Computed properties of CsNa2ScP2O8 (P-3m1)

This crystal was built from CsK2ScP2O8 (P-3m1) by replacing K by Na.

Structure relaxed by HSE06 in a DFT program. Relaxed separately: r2SCAN and the machine-learned potential SevenNet-l3i5.

Computing times, on virtual CPUs of a shared Intel Xeon server
Method | k-points | One run
HSE06 | 3×3×2 | 2.4 min on 1 CPU
r2SCAN | 6×6×4 | 79 s on 1 CPU
r2SCAN+D3(BJ)-ATM | 6×6×4 | 46 s on 1 CPU
SevenNet-l3i5 | n/a | 1.6 s on 1 CPU
One run is the wall time to compute the 14-atom cell from scratch, at fixed geometry with those k-points, plus any analysis of its bands, orbitals and charges, which differs between methods. Semilocal runs correct the energies, forces and stresses of HSE06 for a coarse k-mesh, and a single run's time leaves them out.

A machine-learned potential finds that this structure, once disturbed, distorts and gains at least 19 meV per atom. The formation energy's elemental references include orthorhombic P. The HSE06 k-mesh is coarse, which can put its gap about 0.05 eV off.

Property | Method and value
Band gap (eV) | HSE06 gives 6.09, r2SCAN gives 4.76
Formation energy (eV/atom) | HSE06 gives −2.615, r2SCAN gives −2.721, SevenNet-l3i5 gives −2.506
Volume per atom (Å³) | HSE06 gives 13.81, r2SCAN gives 13.68, SevenNet-l3i5 gives 14.16
Bulk modulus (GPa) | SevenNet-l3i5 gives 66
Harmonic-mean electron mass (m_e) | r2SCAN gives 1.149
Shear modulus (GPa) | SevenNet-l3i5 gives 38

In HSE06 the gap is indirect.

At 0 K, HSE06 finds it unstable, with imaginary vibration at the zone centre (down to 136i cm⁻¹).

{"space_group": "P-3m1 (No. 164)", "abc_angstrom": [5.443, 5.443, 7.534], "angles": [90, 90, 120], "sites": [["O", "2d", 0.6667, 0.3333, 0.0657], ["O", "6i", 0.3598, 0.1799, 0.3382], ["P", "2d", 0.6667, 0.3333, 0.2659], ["Na", "2d", 0.3333, 0.6667, 0.2472], ["Sc", "1b", 0, 0, 0.5], ["Cs", "1a", 0, 0, 0]]}